Computed properties of Ca2ZnH3O3F3 (Cm)

Ca2ZnH3O3F3 was derived from CaHOF (Cm) by replacing 33.3% of the Ca by Zn in an ordered pattern.

Method
r2SCAN: meta-GGA DFT (our DFT code), gave the structure
HSE06: hybrid DFT (our DFT code), at the r2SCAN geometry
PBEsol: plane-wave DFT (our DFT code), relaxed for itself

Computing times, on virtual CPUs of a shared AMD EPYC server
Method | k-points | One run
r2SCAN (our DFT code) | 5×5×5 | 61 s on 1 CPU
PBEsol (our DFT code) | 5×5×5 | 38 s on 1 CPU
r2SCAN (our DFT code, second run) | 5×5×5 | 28 s on 1 CPU
TASK (VASP) | 5×5×5 | not given
HSE06 (our DFT code) | 3×3×3 | 52 s on 1 CPU
DD-r2SCANH (our DFT code) | 3×3×3 | 81 s on 1 CPU
HSE06+BSE (VASP) | 5×5×5 | not given
One run is the wall time to compute the 12-atom cell from scratch, at fixed geometry with those k-points, plus any analysis of its bands, orbitals and charges, which differs between methods. One run of DD-r2SCANH (our DFT code) leaves out the run for its permittivity. The time of a method with +BSE in its name includes its semilocal bands and screening, but not the run whose gap it borrows.

Structure
The crystal is monoclinic (Cm). Its primitive cell in POSCAR format:
Ca2ZnH3O3F3
1.0
-1.7324 -1.0001 4.8731
5.1602 2.9792 -0.0179
-5.1432 2.9498 0.0089
H O F Zn Ca
3 3 3 1 2
Direct
0.5945 0.8849 0.7032
0.5945 0.1863 0.306
0.5917 0.5399 0.0046
0.7935 0.9349 0.6929
0.7935 0.2466 0.3162
0.7915 0.6161 0.0046
0.2268 0.7724 0.6976
0.2268 0.0794 0.3116
0.2353 0.4047 0.0046
0.9361 0.9771 0.0046
0.0206 0.3437 0.6707
0.0206 0.6776 0.3385

Properties
Property | r2SCAN | HSE06 | PBEsol
Band gap (eV) | 4.76 | 6.13 | 4.17
Formation energy (eV/atom) | −2.462 | n/a | −2.339
Volume per atom (Å³) | 12.39 | n/a | 12.28
Mean static permittivity | 7.3 | n/a | n/a
Harmonic-mean electron mass (m_e) | 0.542 | n/a | 0.547

In r2SCAN the valence edge is mainly O p. The hybrid DD-r2SCANH in our DFT code disagrees on the band gap, giving 8.97 eV. Excitons were added by the Bethe-Salpeter equation (HSE06+BSE, in VASP), on PBEsol bands moved rigidly to the gap of HSE06. A supercell's folded zone can make an indirect gap and its exciton count as direct. In tests, such excitons' binding energies lay up to 35% above those of published calculations. The ions are held still. In a polar crystal their screening weakens the real binding, at times severalfold if it is well under 1 eV. The equation's k-mesh and limited bands can put its refractive index 5% off, or 10% near the absorption edge. HSE06's gap is often 1 to 3 eV too narrow in a wide-gap crystal, and about 1 eV in a thin film, which puts the excitons too low by as much, and an index up to 15% too high. In HSE06+BSE, the lowest direct exciton's binding energy is 1.23 eV, the lowest bright exciton's energy is 4.91 eV and the mean refractive index at 589 nm is 1.59. The binding energy counts from the smallest direct gap, and that exciton is bright.

Stability
At 0 K, r2SCAN finds no imaginary vibration at the zone centre, though PBEsol finds it unstable, with imaginary vibration at the zone centre (down to 36i cm⁻¹).